Tetragonal WReS6 from first principles

The starting structure is that of ReO3 (Pm-3m), with O replaced by S and half of the Re replaced by W in one ordered arrangement.

How was it computed?
The geometry is from PBEsol (VASP, 450 eV cutoff) under symmetry constraints. Values from the machine-learned potential PET-MAD-S 1.6 follow a separate relaxation.

Computing times, on virtual CPUs of a shared server
Method | k-points | One run
PBEsol (VASP) | 9×9×4 | 3.1 min on 1 CPU
r2SCAN (VASP) | 9×9×4 | 5.7 min on 2 CPUs
PET-MAD-S 1.6 | n/a | under 1 s on 1 CPU
One run is the wall time to compute the 8-atom cell from scratch, at fixed geometry with those k-points, plus any analysis of its bands, orbitals and charges, which differs between methods.

A machine-learned potential finds that this structure, once disturbed, distorts and gains at least 375 meV per atom. The density of states is a broadened average over interpolated bands, and can be 20% or more from the value at the Fermi level itself. The formation energy's elemental references include the S8 molecule.

Where are the atoms?
{"space_group": "P4/mmm (No. 123)", "abc_angstrom": [4.623, 4.623, 9.215], "angles": [90, 90, 90], "sites": [["S", "2f", 0, 0.5, 0], ["S", "2g", 0, 0, 0.2505], ["S", "2e", 0, 0.5, 0.5], ["W", "1a", 0, 0, 0], ["Re", "1b", 0, 0, 0.5]]}

What does the calculation predict?
Property | PBEsol | PET-MAD-S 1.6
Formation energy (eV/atom) | 0.151 | 0.022
Volume per atom (Å³) | 24.62 | 25.00
Bulk modulus (GPa) | n/a | 135
Density of states at E_F (states/eV per atom) | 0.78 | n/a

It has no band gap in PBEsol, and the states at the Fermi level are mainly S p and Re d.

What is known of its stability?
At 0 K, PET-MAD-S 1.6 finds it unstable, with imaginary vibration at the zone centre (down to 126i cm⁻¹). In PBEsol it is unstable against its elements.